Relaxed structures from a DFT study of Ce on Si's site in Si3N4 (P31c)

They can include metastable forms and reference structures, such as a clean host or a free molecule. Learned potentials proposed many of the starting structures, and made any amorphous part.

A periodic cell (CeN48Si35), relaxed in DD-RSH-CAM:
84
Lattice="3.8763 -6.7139 5.6197 -7.7525 0 5.6197 -3.8763 -6.7139 -5.6197" pbc="T T T"
N -3.84 -6.774 -3.969
N -2.666 -8.919 -2.574
N -6.34 -6.678 -2.58
N -2.529 -4.623 -2.584
N -5.054 -9.33 -1.308
N -1.022 -6.378 -1.256
N -1.148 -2.626 -1.267
Si -3.64 -8.344 -1.21
N -3.904 -6.636 -1.226
N -8.793 -6.373 -1.248
Si -5.532 -6.096 -1.147
Si -2.546 -5.57 -1.143
N -5.67 -4.374 -1.134
Ce -1.408 -10.147 -0.069
Si -6.176 -9.583 -0.001
Si -7.975 -7.25 0.013
Si -0.176 -7.183 0.013
Si -2.307 -2.878 0.007
Si -5.231 -3.231 0.056
N -2.85 -8.631 0.232
N -6.331 -6.745 0.228
N -2.69 -4.555 0.229
N -5.579 -9.016 1.545
N -1.066 -7.021 1.515
N -1.685 -2.305 1.532
N -8.772 -7.025 1.554
N -5.017 -4.038 1.563
Si -1.623 -0.565 1.649
Si 0.351 -11.794 1.743
Si -10.281 -7.883 1.655
Si -2.626 -7.769 1.657
Si -5.525 -7.278 1.663
N -3.924 -6.646 1.704
Si -3.578 -4.975 1.663
N -1.113 -10.99 1.868
N -0.049 -4.528 2.43
N -3.867 -11.174 2.515
N -7.72 -4.476 2.506
Si 1.523 -3.905 2.643
Si -4.102 -12.855 2.832
Si -5.22 -10.15 2.812
Si -7.974 -6.15 2.833
Si -0.247 -6.218 2.803
Si -6.167 -3.812 2.807
Si -1.358 -3.454 2.792
Si -9.051 -3.436 2.811
Si -2.317 -10.538 2.946
N -6.502 -11.313 3.022
N -2.671 -8.828 3.032
N 1.316 -6.937 2.993
N -2.629 -4.598 3.036
N -6.549 -2.137 3.026
N -6.336 -6.68 3.051
N 2.229 -4.71 3.939
N -4.979 -9.366 4.349
Si 2.228 -6.342 4.318
N -5.532 -4.381 4.309
Si -6.476 -12.311 4.447
N -1.03 -6.396 4.354
Si -3.545 -8.396 4.463
N -3.872 -6.701 4.476
Si -5.493 -6.105 4.456
Si -2.559 -5.576 4.461
Si -7.413 -1.737 4.466
N -7.566 -8.782 5.239
N 0.002 -8.933 5.339
N -3.857 -2.206 5.291
Si -6.13 -9.586 5.613
Si -0.226 -7.25 5.637
Si -5.181 -3.255 5.561
N -6.691 -11.259 5.823
N 1.437 -6.73 5.817
N -2.667 -4.556 5.837
N -6.469 -2.13 5.836
N -2.608 -8.766 5.853
N -6.304 -6.614 5.879
N -5.482 -9.053 7.123
N -5.026 -4.074 7.055
Si -5.506 -7.317 7.232
N -1.028 -6.99 7.171
Si -2.563 -7.804 7.284
N -3.889 -6.694 7.291
Si -3.575 -4.993 7.258
N -3.867 -6.778 10.07

A periodic cell (CeN48Si35, charge -1, net moment 1 μB), relaxed in DD-RSH-CAM:
84
Lattice="3.8763 -6.7139 5.6197 -7.7525 0 5.6197 -3.8763 -6.7139 -5.6197" pbc="T T T"
N -3.844 -6.726 -4.008
N -2.674 -8.863 -2.63
N -6.325 -6.727 -2.573
N -2.61 -4.578 -2.629
N -4.972 -9.352 -1.272
N -1.016 -6.373 -1.285
N -1.126 -2.641 -1.293
Si -3.503 -8.31 -1.203
N -3.87 -6.636 -1.234
N -8.769 -6.412 -1.247
Si -5.494 -6.129 -1.159
Si -2.528 -5.551 -1.204
N -5.61 -4.403 -1.143
Si -6.178 -9.559 -0.008
Si -7.951 -7.266 0.018
Si -0.183 -7.319 -0.041
Si -2.259 -2.904 -0.006
Si -5.2 -3.27 0.063
Ce -3.238 -10.935 0.172
N -2.766 -8.698 0.216
N -6.288 -6.794 0.215
N -2.652 -4.571 0.212
N -5.524 -9.054 1.54
N -8.744 -7.035 1.538
N -1.011 -7.004 1.508
N -1.654 -2.309 1.523
Si 0.249 -11.692 1.619
Si -10.288 -7.839 1.624
Si -2.522 -7.835 1.61
Si -3.523 -5.012 1.647
N -4.988 -4.08 1.569
Si -1.591 -0.563 1.64
N -1.271 -11.007 1.695
Si -5.457 -7.293 1.658
N -3.851 -6.687 1.688
N -7.719 -4.483 2.499
N 0.049 -4.49 2.504
N -3.845 -11.19 2.575
Si -7.952 -6.166 2.823
Si -0.172 -6.196 2.763
Si -6.156 -3.84 2.812
Si 1.652 -3.842 2.791
Si -9.081 -3.445 2.761
Si -1.286 -3.444 2.787
Si -4.081 -12.9 2.869
Si -2.222 -10.524 2.944
Si -5.222 -10.149 2.874
N -6.457 -11.349 3.021
N -2.629 -8.836 3.044
N 1.402 -6.873 2.983
N -6.292 -6.664 3.018
N -2.572 -4.594 3.02
N -6.511 -2.151 3.009
N 2.22 -4.608 4.167
Si 2.305 -6.256 4.311
N -5.515 -4.39 4.329
N -4.974 -9.355 4.365
N -0.952 -6.361 4.364
Si -2.527 -5.585 4.435
Si -7.397 -1.743 4.437
Si -6.448 -12.302 4.481
Si -3.535 -8.413 4.457
N -3.836 -6.702 4.466
Si -5.481 -6.126 4.461
N -7.641 -8.851 5.148
N 0.034 -8.979 5.327
N -3.854 -2.228 5.29
Si -6.263 -9.585 5.584
Si -0.203 -7.324 5.616
Si -5.193 -3.27 5.599
N -6.548 -11.298 5.842
N -2.56 -8.778 5.838
N 1.444 -6.747 5.803
N -2.579 -4.56 5.835
N -6.46 -2.122 5.818
N -6.3 -6.634 5.856
N -5.497 -9.049 7.098
N -4.97 -4.069 7.111
Si -5.491 -7.329 7.198
N -0.989 -6.994 7.155
Si -2.538 -7.817 7.271
N -3.853 -6.704 7.26
Si -3.526 -5.008 7.261
N -3.826 -6.781 10.044

A periodic cell (CeN48Si35, charge -2, net moment 2 μB), relaxed in DD-RSH-CAM:
84
Lattice="3.8763 -6.7139 5.6197 -7.7525 0 5.6197 -3.8763 -6.7139 -5.6197" pbc="T T T"
N -3.837 -6.731 -4.017
N -2.648 -8.845 -2.627
N -6.327 -6.719 -2.592
N -2.607 -4.586 -2.631
N -1.491 -11.324 -1.506
N -4.999 -9.325 -1.273
N -8.759 -6.4 -1.26
N -1.015 -6.366 -1.281
N -1.127 -2.653 -1.289
Si -3.483 -8.349 -1.178
N -3.867 -6.653 -1.234
Si -5.487 -6.126 -1.179
Si -2.539 -5.56 -1.204
N -5.612 -4.398 -1.171
Si -6.169 -9.556 0.001
Si -7.945 -7.255 0.004
Si -0.195 -7.313 -0.026
Si -5.211 -3.274 0.047
Si -2.265 -2.904 -0.003
Ce -3.289 -11.036 0.052
N -2.768 -8.697 0.25
N -6.288 -6.772 0.206
N -2.656 -4.573 0.212
N -8.74 -7.028 1.528
N -1.015 -6.985 1.524
N -1.645 -2.321 1.526
Si 0.245 -11.694 1.612
N -5.568 -9.024 1.559
Si -10.282 -7.838 1.622
Si -2.532 -7.83 1.62
Si -3.526 -5.007 1.65
N -4.993 -4.079 1.561
Si -1.584 -0.567 1.632
N -1.263 -11.017 1.682
Si -5.467 -7.277 1.654
N -3.862 -6.673 1.703
N -7.724 -4.483 2.495
N -3.856 -11.164 2.569
N 0.07 -4.485 2.597
Si -4.08 -12.871 2.839
Si -7.958 -6.165 2.823
Si -0.17 -6.198 2.795
Si -6.16 -3.845 2.807
Si 1.692 -3.819 2.836
Si -9.086 -3.447 2.762
Si -1.283 -3.437 2.811
Si -2.239 -10.516 2.897
Si -5.222 -10.135 2.863
N -6.447 -11.348 3.013
N 1.399 -6.881 2.992
N -6.298 -6.65 3.021
N -2.57 -4.597 3.024
N -6.522 -2.164 3.011
N -2.63 -8.824 3.053
Si 2.328 -6.245 4.303
N -5.516 -4.388 4.325
N -4.985 -9.345 4.365
N -0.978 -6.391 4.377
Si -2.536 -5.589 4.445
Si -7.397 -1.753 4.442
Si -6.445 -12.3 4.471
Si -3.541 -8.414 4.459
N -3.847 -6.701 4.474
Si -5.488 -6.123 4.467
N -7.639 -8.838 5.159
N 0.027 -8.981 5.336
N -3.851 -2.222 5.289
Si -6.267 -9.585 5.583
Si -0.199 -7.319 5.637
Si -5.186 -3.267 5.598
N -6.538 -11.299 5.84
N -2.579 -8.792 5.845
N 1.471 -6.793 5.777
N -2.593 -4.559 5.837
N -6.459 -2.129 5.82
N -6.309 -6.624 5.864
N -5.503 -9.049 7.1
N -4.975 -4.063 7.101
Si -5.499 -7.326 7.204
N -0.998 -7.028 7.172
Si -2.547 -7.829 7.276
N -3.859 -6.707 7.264
Si -3.537 -5.004 7.268
N -3.806 -6.796 10.044

A periodic cell (CeN48Si35, charge -3, net moment 3 μB), relaxed in DD-RSH-CAM:
84
Lattice="3.8763 -6.7139 5.6197 -7.7525 0 5.6197 -3.8763 -6.7139 -5.6197" pbc="T T T"
N -3.829 -6.729 -4.012
N -2.65 -8.835 -2.627
N -6.324 -6.719 -2.59
N -2.59 -4.593 -2.632
N -1.471 -11.289 -1.485
N -5.049 -9.233 -1.284
N -8.76 -6.392 -1.264
N -1.004 -6.366 -1.276
N -1.123 -2.658 -1.281
Si -3.494 -8.356 -1.172
N -3.859 -6.646 -1.23
Si -5.485 -6.12 -1.183
Si -2.53 -5.56 -1.205
N -5.638 -4.396 -1.187
Ce -3.543 -11.098 -0.135
Si -6.169 -9.543 0.015
Si -0.178 -7.315 -0.027
Si -7.944 -7.242 0.004
Si -5.225 -3.283 0.035
Si -2.256 -2.911 0.017
N -2.785 -8.74 0.247
N -6.289 -6.755 0.212
N -2.649 -4.584 0.211
N -8.733 -7.022 1.535
N -1.004 -6.998 1.514
N -5.009 -4.093 1.548
N -1.629 -2.338 1.541
Si 0.253 -11.69 1.612
N -5.595 -9.005 1.579
Si -2.528 -7.852 1.598
Si -10.279 -7.833 1.625
Si -3.536 -5.017 1.636
Si -1.576 -0.582 1.639
N -1.23 -11.008 1.679
Si -5.468 -7.27 1.658
N -3.859 -6.686 1.686
N -3.859 -11.176 2.523
N -7.717 -4.479 2.502
N 0.068 -4.503 2.639
Si -4.076 -12.877 2.833
Si -2.242 -10.525 2.848
Si -7.948 -6.16 2.83
Si -0.16 -6.231 2.811
Si -6.155 -3.841 2.809
Si -9.08 -3.446 2.768
Si -5.211 -10.134 2.853
Si 1.688 -3.811 2.863
Si -1.3 -3.46 2.864
N -6.446 -11.34 3.017
N -2.635 -8.833 3.036
N 1.419 -6.888 3.002
N -6.285 -6.633 3.029
N -2.606 -4.591 3.004
N -6.528 -2.16 3.014
Si 2.304 -6.204 4.335
N -5.513 -4.376 4.33
N -4.96 -9.351 4.361
Si -3.524 -8.394 4.445
N -0.995 -6.51 4.35
Si -2.461 -5.543 4.444
Si -7.404 -1.737 4.446
Si -6.452 -12.292 4.471
N -3.817 -6.678 4.474
Si -5.457 -6.114 4.472
N -7.611 -8.834 5.151
N -3.856 -2.21 5.302
N 0.031 -9.007 5.358
Si -6.245 -9.587 5.579
Si -0.189 -7.34 5.641
Si -5.187 -3.258 5.606
N -6.515 -11.298 5.844
N -2.581 -8.791 5.842
N 1.476 -6.817 5.795
N -6.458 -2.117 5.818
N -6.291 -6.619 5.867
N -2.611 -4.544 5.862
N -5.486 -9.049 7.101
N -4.989 -4.05 7.114
Si -5.487 -7.323 7.212
N -0.996 -7.05 7.18
Si -2.548 -7.829 7.273
N -3.853 -6.701 7.272
Si -3.551 -4.992 7.283
N -3.818 -6.782 10.052

A periodic cell (CeN48Si35, charge -4), relaxed in DD-RSH-CAM:
84
Lattice="3.8763 -6.7139 5.6197 -7.7525 0 5.6197 -3.8763 -6.7139 -5.6197" pbc="T T T"
N -3.904 -6.727 -3.968
N -2.761 -8.851 -2.593
N -6.419 -6.655 -2.58
N -2.553 -4.645 -2.584
N -5.11 -9.332 -1.273
Si -3.662 -8.36 -1.174
N -3.947 -6.644 -1.196
N -8.817 -6.375 -1.205
N -1.034 -6.372 -1.226
Si -5.591 -6.109 -1.181
N -5.642 -4.379 -1.182
N -1.164 -2.679 -1.246
Si -2.584 -5.579 -1.14
Ce -1.296 -10.227 -0.475
Si -6.237 -9.612 0.034
Si -8.022 -7.24 0.013
Si -0.156 -7.185 0.044
Si -5.263 -3.267 0.043
Si -2.338 -2.853 0.024
N -2.836 -8.671 0.23
N -6.355 -6.743 0.242
N -2.715 -4.56 0.241
N -1.044 -7.018 1.543
N -5.592 -9.025 1.565
Si -10.356 -7.853 1.644
Si -2.592 -7.806 1.622
N -8.804 -7.036 1.581
N -5.053 -4.072 1.559
N -1.747 -2.317 1.574
Si 0.339 -11.744 1.667
N -1.018 -10.807 1.744
Si -5.531 -7.286 1.664
N -3.92 -6.672 1.706
Si -3.595 -4.997 1.674
Si -1.699 -0.559 1.677
N -3.669 -11.109 2.416
N -0.163 -4.512 2.384
N -7.747 -4.49 2.506
Si -4.297 -12.708 2.811
N -5.899 -11.68 2.765
Si -5.053 -10.181 2.758
Si -8.003 -6.165 2.847
Si -0.249 -6.174 2.839
Si 1.436 -3.947 2.775
Si -6.197 -3.819 2.814
Si -1.419 -3.453 2.823
Si -9.083 -3.445 2.825
Si -2.175 -10.48 2.858
N -2.62 -8.787 3.047
N 1.378 -6.725 3.036
N -6.583 -2.159 3.024
N -6.345 -6.672 3.057
N -2.698 -4.598 3.074
N -7.95 -11.267 3.555
Si -6.617 -12.213 4.331
N -4.939 -9.397 4.33
N -5.562 -4.378 4.31
N -1.057 -6.391 4.382
Si -3.535 -8.402 4.453
N -3.892 -6.713 4.482
Si -5.506 -6.1 4.484
Si 2.261 -6.043 4.476
Si -2.597 -5.562 4.529
Si -7.455 -1.725 4.472
N -7.463 -8.718 5.228
N -0.049 -8.989 5.289
N -3.909 -2.215 5.357
Si -6.094 -9.581 5.63
Si -0.237 -7.303 5.644
Si -5.245 -3.276 5.62
N -6.559 -11.248 5.846
N 1.399 -6.921 5.826
N -6.513 -2.123 5.837
N -2.639 -8.805 5.86
N -6.301 -6.572 5.914
N -2.777 -4.543 5.876
N -5.179 -4.127 7.055
N -5.495 -9.013 7.17
N -1.023 -7.079 7.158
Si -2.581 -7.805 7.285
Si -5.494 -7.252 7.297
N -3.878 -6.696 7.296
Si -3.656 -4.938 7.536
N -3.889 -6.82 10.111

A periodic cell (CeN48Si35, charge +1, net moment 1 μB), relaxed in DD-RSH-CAM:
84
Lattice="3.8763 -6.7139 5.6197 -7.7525 0 5.6197 -3.8763 -6.7139 -5.6197" pbc="T T T"
N -3.839 -6.769 -3.953
N -2.648 -8.942 -2.567
N -6.331 -6.67 -2.569
N -2.553 -4.606 -2.575
N -5.042 -9.339 -1.302
N -1.022 -6.372 -1.255
N -1.16 -2.589 -1.264
Si -3.623 -8.362 -1.194
N -3.891 -6.658 -1.206
N -8.782 -6.373 -1.243
N -5.64 -4.374 -1.166
Si -5.52 -6.096 -1.137
Si -2.549 -5.569 -1.139
Ce -1.357 -10.182 -0.19
Si -6.165 -9.579 0.008
Si -7.962 -7.246 0.019
Si -0.181 -7.174 0.014
Si -5.229 -3.237 0.043
Si -2.312 -2.877 0.018
N -2.793 -8.684 0.234
N -6.322 -6.737 0.237
N -2.686 -4.555 0.234
N -1.054 -7.034 1.526
N -1.698 -2.299 1.543
N -5.571 -9.014 1.552
N -8.77 -7.022 1.556
N -5.02 -4.05 1.551
Si 0.337 -11.779 1.742
Si -10.272 -7.878 1.664
Si -2.612 -7.798 1.659
Si -5.516 -7.278 1.668
N -3.907 -6.666 1.697
Si -3.579 -4.988 1.662
Si -1.619 -0.572 1.678
N -1.135 -10.957 1.793
N -0.091 -4.513 2.377
N -3.875 -11.175 2.525
N -7.732 -4.465 2.515
Si 1.478 -3.904 2.563
Si -4.092 -12.854 2.84
Si -5.221 -10.144 2.823
Si -0.303 -6.175 2.803
Si -7.972 -6.145 2.833
Si -6.167 -3.813 2.799
Si -9.064 -3.428 2.826
Si -1.387 -3.444 2.795
Si -2.319 -10.533 2.919
N -6.521 -11.295 3.044
N -2.671 -8.829 3.042
N 1.336 -6.872 2.984
N -6.333 -6.671 3.049
N -2.637 -4.605 3.043
N -6.544 -2.137 3.031
N 2.109 -4.843 3.84
N -5.525 -4.375 4.301
N -4.978 -9.364 4.366
N -1.026 -6.383 4.363
Si 2.253 -6.422 4.392
Si -5.49 -6.096 4.447
Si -6.45 -12.311 4.454
Si -3.542 -8.395 4.468
N -3.874 -6.7 4.485
Si -2.567 -5.573 4.475
Si -7.395 -1.746 4.476
N -7.568 -8.775 5.236
N 0.002 -8.929 5.334
N -3.844 -2.2 5.292
Si -5.166 -3.25 5.549
Si -6.13 -9.58 5.621
Si -0.237 -7.253 5.651
N -6.689 -11.254 5.825
N 1.436 -6.749 5.842
N -2.66 -4.55 5.847
N -2.604 -8.767 5.858
N -6.307 -6.598 5.876
N -6.466 -2.142 5.851
N -5.021 -4.077 7.042
N -5.513 -9.027 7.146
Si -5.469 -7.299 7.186
N -1.023 -6.99 7.182
Si -2.55 -7.808 7.291
N -3.875 -6.69 7.299
Si -3.565 -4.987 7.263
N -3.845 -6.781 10.095

A periodic cell (CeN48Si35, charge -4, net moment 2 μB), relaxed in DD-RSH-CAM:
84
Lattice="3.8763 -6.7139 5.6197 -7.7525 0 5.6197 -3.8763 -6.7139 -5.6197" pbc="T T T"
N -3.892 -6.73 -3.97
N -2.789 -8.843 -2.6
N -6.414 -6.632 -2.587
N -2.508 -4.668 -2.59
N -5.113 -9.326 -1.287
N -1.155 -2.709 -1.257
Si -3.673 -8.341 -1.179
N -3.951 -6.62 -1.209
N -8.816 -6.377 -1.222
N -1.029 -6.378 -1.232
Si -5.589 -6.09 -1.179
Si -2.572 -5.582 -1.141
N -5.671 -4.361 -1.132
Ce -1.409 -10.289 -0.309
Si -6.229 -9.618 0.032
Si -8.015 -7.243 0.005
Si -0.163 -7.23 0.016
Si -2.33 -2.862 0.01
Si -5.242 -3.232 0.055
N -2.89 -8.615 0.245
N -6.355 -6.737 0.234
N -2.72 -4.553 0.234
N -1.036 -7.031 1.53
N -1.756 -2.276 1.546
N -5.591 -9.011 1.559
Si -10.355 -7.863 1.636
Si -2.6 -7.783 1.634
N -8.803 -7.042 1.568
N -5.031 -4.045 1.563
Si -1.694 -0.51 1.645
Si 0.362 -11.758 1.687
Si -5.53 -7.275 1.655
N -3.926 -6.648 1.719
Si -3.591 -4.982 1.675
N -0.986 -10.843 1.883
N -0.185 -4.492 2.314
N -3.684 -11.092 2.429
N -7.725 -4.494 2.494
Si -4.274 -12.697 2.816
N -5.978 -11.585 2.813
Si -5.06 -10.147 2.766
Si -8.006 -6.167 2.838
Si -0.244 -6.153 2.808
Si 1.396 -3.921 2.786
Si -6.177 -3.827 2.816
Si -9.066 -3.458 2.805
Si -1.426 -3.425 2.797
Si -2.187 -10.471 2.912
N -6.344 -6.668 3.047
N 1.378 -6.745 2.995
N -6.559 -2.17 3.023
N -2.626 -8.774 3.058
N -2.698 -4.574 3.068
N -8.103 -11.563 3.625
N -4.935 -9.382 4.338
Si 2.368 -6.076 4.31
N -5.555 -4.387 4.321
Si -6.622 -12.268 4.364
N -1.045 -6.36 4.358
Si -3.533 -8.388 4.466
N -3.885 -6.702 4.482
Si -5.504 -6.11 4.473
Si -2.592 -5.546 4.518
Si -7.429 -1.801 4.487
N -7.495 -8.755 5.159
N -0.024 -8.939 5.298
N -3.897 -2.215 5.347
Si -6.129 -9.595 5.604
Si -0.21 -7.235 5.631
Si -5.21 -3.293 5.633
N -6.563 -11.266 5.845
N 1.414 -6.765 5.803
N -2.623 -8.783 5.866
N -6.304 -6.604 5.89
N -2.775 -4.549 5.877
N -6.495 -2.17 5.854
N -5.511 -9.036 7.149
N -5.141 -4.097 7.103
N -1.024 -7.026 7.152
Si -2.563 -7.801 7.291
Si -5.496 -7.286 7.259
N -3.88 -6.723 7.294
Si -3.687 -4.975 7.573
N -3.857 -6.916 10.173

A periodic cell (CeN48Si35, charge -3, net moment 1 μB), relaxed in DD-RSH-CAM:
84
Lattice="3.8763 -6.7139 5.6197 -7.7525 0 5.6197 -3.8763 -6.7139 -5.6197" pbc="T T T"
N -3.827 -6.729 -4.018
N -2.621 -8.818 -2.639
N -6.322 -6.713 -2.6
N -2.608 -4.593 -2.633
N -1.367 -11.308 -1.552
N -5.009 -9.31 -1.279
N -8.754 -6.384 -1.267
N -1.014 -6.359 -1.275
N -1.137 -2.661 -1.286
Si -3.459 -8.393 -1.171
N -3.862 -6.672 -1.231
Si -5.478 -6.124 -1.188
Si -2.547 -5.565 -1.203
N -5.609 -4.392 -1.183
Ce -3.313 -11.112 -0.047
Si -6.162 -9.566 -0.003
Si -0.203 -7.31 -0.014
Si -7.939 -7.244 -0.012
Si -5.219 -3.265 0.042
Si -2.282 -2.884 0.002
N -6.284 -6.76 0.203
N -2.67 -4.563 0.207
N -2.769 -8.708 0.272
N -8.727 -7.019 1.519
N -1.013 -6.974 1.536
N -1.634 -2.335 1.534
Si 0.246 -11.694 1.604
N -5.585 -9.016 1.558
Si -10.27 -7.826 1.608
Si -2.529 -7.829 1.625
Si -5.469 -7.275 1.65
Si -3.53 -5.004 1.649
N -4.999 -4.076 1.56
Si -1.571 -0.578 1.634
N -1.254 -11.018 1.667
N -3.863 -6.67 1.708
N -7.728 -4.486 2.497
N -3.854 -11.152 2.56
N 0.087 -4.484 2.641
Si -4.078 -12.86 2.817
Si -5.219 -10.134 2.85
Si -7.96 -6.166 2.826
Si -0.158 -6.198 2.828
Si -6.166 -3.847 2.807
Si -9.09 -3.448 2.765
Si -1.278 -3.444 2.823
Si -2.239 -10.513 2.868
Si 1.711 -3.79 2.876
N -6.437 -11.351 2.999
N 1.404 -6.894 2.997
N -6.3 -6.647 3.019
N -2.572 -4.6 3.024
N -6.549 -2.177 3.019
N -2.632 -8.821 3.058
Si 2.31 -6.212 4.313
N -5.516 -4.388 4.321
N -4.992 -9.347 4.359
N -0.998 -6.414 4.383
Si -2.538 -5.594 4.449
Si -7.413 -1.748 4.447
Si -6.455 -12.301 4.46
Si -3.547 -8.419 4.46
N -3.855 -6.704 4.473
Si -5.493 -6.123 4.468
N -7.641 -8.834 5.172
N -3.848 -2.215 5.285
N 0.011 -8.955 5.361
Si -6.27 -9.588 5.58
Si -5.183 -3.26 5.594
Si -0.193 -7.268 5.683
N -6.531 -11.3 5.834
N 1.51 -6.847 5.776
N -2.61 -4.566 5.839
N -6.458 -2.125 5.813
N -2.607 -8.807 5.853
N -6.312 -6.622 5.866
N -5.501 -9.055 7.097
N -4.985 -4.048 7.094
Si -5.504 -7.328 7.208
N -1.02 -7.072 7.212
Si -2.567 -7.843 7.285
N -3.869 -6.709 7.265
Si -3.559 -4.999 7.277
N -3.811 -6.796 10.045

A periodic cell (CeN48Si35, charge +2), relaxed in HSE06:
84
Lattice="3.8763 -6.7139 5.6197 -7.7525 0 5.6197 -3.8763 -6.7139 -5.6197" pbc="T T T"
N -3.849 -6.742 -3.975
N -2.616 -8.914 -2.557
N -6.339 -6.695 -2.59
N -2.61 -4.58 -2.596
N -5.036 -9.359 -1.287
N -8.797 -6.379 -1.262
N -1.081 -6.344 -1.289
Si -3.618 -8.385 -1.192
N -3.918 -6.685 -1.209
Si -5.546 -6.116 -1.165
Si -2.639 -5.543 -1.171
N -5.612 -4.391 -1.242
N -1.143 -2.633 -1.236
Ce -1.044 -9.886 -0.346
Si -6.18 -9.608 -0.002
Si -7.991 -7.277 -0.006
Si -5.222 -3.28 0.019
Si -2.311 -2.883 0.028
Si -0.384 -6.964 0.089
N -2.679 -8.648 0.199
N -6.354 -6.75 0.212
N -2.692 -4.573 0.234
N -5.554 -9.034 1.526
N -8.788 -7.031 1.537
N -5.044 -4.089 1.548
N -1.142 -10.873 1.611
Si -5.532 -7.304 1.621
N -1.115 -6.953 1.588
N -1.682 -2.317 1.551
Si 0.304 -11.746 1.69
Si -10.296 -7.872 1.655
Si -2.639 -7.803 1.667
N -3.933 -6.682 1.688
Si -3.587 -5 1.663
Si -1.625 -0.582 1.653
N -0.075 -4.53 2.416
N -3.869 -11.206 2.465
N -7.734 -4.507 2.51
Si 1.483 -3.908 2.66
Si -4.094 -12.876 2.816
Si -2.299 -10.555 2.817
Si -5.196 -10.173 2.78
Si -7.978 -6.174 2.795
Si -6.177 -3.84 2.811
Si -1.389 -3.46 2.807
Si -0.256 -6.189 2.874
Si -9.046 -3.474 2.882
N -6.552 -11.259 3.046
N -2.627 -8.851 3.009
N 1.331 -6.882 3.009
N -6.357 -6.744 3.023
N -2.659 -4.607 3.054
N -6.533 -2.16 3.055
N 2.119 -4.648 4.061
N -4.881 -9.415 4.329
N -5.586 -4.461 4.345
Si -6.457 -12.308 4.43
Si -3.467 -8.423 4.443
N -1.036 -6.407 4.389
Si 2.214 -6.305 4.4
Si -5.46 -6.176 4.356
N -3.858 -6.739 4.472
Si -2.561 -5.585 4.478
Si -7.413 -1.732 4.484
N -0.002 -8.96 5.327
N -3.877 -2.248 5.298
N -7.063 -8.29 5.381
Si -5.208 -3.298 5.581
Si -5.856 -9.631 5.681
Si -0.235 -7.285 5.657
N -6.64 -11.184 5.797
N -6.342 -6.98 5.775
N 1.423 -6.779 5.836
N -2.597 -8.811 5.857
N -2.675 -4.577 5.855
N -6.488 -2.154 5.86
N -5.079 -4.169 7.069
N -5.365 -9.078 7.198
N -1.035 -7.019 7.182
Si -2.545 -7.85 7.293
Si -5.453 -7.376 7.344
N -3.877 -6.718 7.296
Si -3.577 -5.015 7.262
N -3.871 -6.75 10.083

A periodic cell (CeN48Si35, charge -4, net moment 2 μB), relaxed in HSE06:
84
Lattice="3.8763 -6.7139 5.6197 -7.7525 0 5.6197 -3.8763 -6.7139 -5.6197" pbc="T T T"
N -3.892 -6.731 -3.962
N -2.777 -8.847 -2.588
N -6.417 -6.637 -2.584
N -2.517 -4.662 -2.587
N -5.112 -9.325 -1.287
N -1.153 -2.71 -1.262
Si -3.668 -8.346 -1.173
N -3.951 -6.625 -1.2
N -8.818 -6.376 -1.225
N -1.033 -6.379 -1.233
Si -5.591 -6.091 -1.176
Si -2.573 -5.582 -1.14
N -5.669 -4.362 -1.137
Ce -1.425 -10.317 -0.327
Si -6.231 -9.617 0.027
Si -8.019 -7.242 0.003
Si -0.171 -7.233 0.019
Si -2.327 -2.863 0.005
Si -5.239 -3.23 0.05
N -6.362 -6.727 0.24
N -2.712 -4.554 0.238
N -2.884 -8.631 0.255
N -1.038 -7.028 1.533
N -1.754 -2.272 1.541
N -5.594 -9.009 1.555
Si -10.355 -7.87 1.643
Si -2.598 -7.784 1.642
N -8.805 -7.046 1.569
N -5.028 -4.044 1.56
Si -1.695 -0.507 1.645
Si 0.365 -11.758 1.679
Si -5.533 -7.274 1.657
N -3.926 -6.649 1.723
Si -3.587 -4.981 1.677
N -0.976 -10.819 1.87
N -0.174 -4.489 2.301
N -3.68 -11.091 2.408
N -7.726 -4.497 2.475
Si -4.27 -12.699 2.812
N -5.981 -11.583 2.81
Si -5.06 -10.145 2.759
Si -8.008 -6.17 2.836
Si -0.24 -6.148 2.809
Si 1.414 -3.929 2.808
Si -6.177 -3.828 2.811
Si -9.068 -3.458 2.798
Si -1.416 -3.423 2.793
Si -2.184 -10.464 2.907
N 1.375 -6.759 3.009
N -6.549 -2.167 3.029
N -2.617 -8.77 3.069
N -6.349 -6.679 3.054
N -2.698 -4.566 3.073
N -8.11 -11.55 3.628
N -4.939 -9.38 4.332
Si 2.357 -6.065 4.323
N -5.558 -4.39 4.319
Si -6.62 -12.268 4.368
N -1.048 -6.357 4.357
Si -3.535 -8.388 4.472
N -3.888 -6.702 4.487
Si -5.509 -6.113 4.477
Si -2.593 -5.544 4.521
Si -7.43 -1.8 4.489
N -7.512 -8.764 5.154
N -0.02 -8.935 5.281
N -3.9 -2.214 5.329
Si -6.132 -9.595 5.599
Si -0.21 -7.23 5.625
Si -5.213 -3.296 5.631
N -6.546 -11.269 5.846
N 1.413 -6.741 5.804
N -2.628 -8.789 5.872
N -6.311 -6.603 5.897
N -2.774 -4.549 5.883
N -6.504 -2.179 5.861
N -5.512 -9.036 7.144
N -1.019 -7.028 7.15
N -5.141 -4.1 7.104
Si -2.561 -7.801 7.295
Si -5.498 -7.287 7.266
N -3.879 -6.722 7.296
Si -3.685 -4.971 7.567
N -3.86 -6.911 10.18
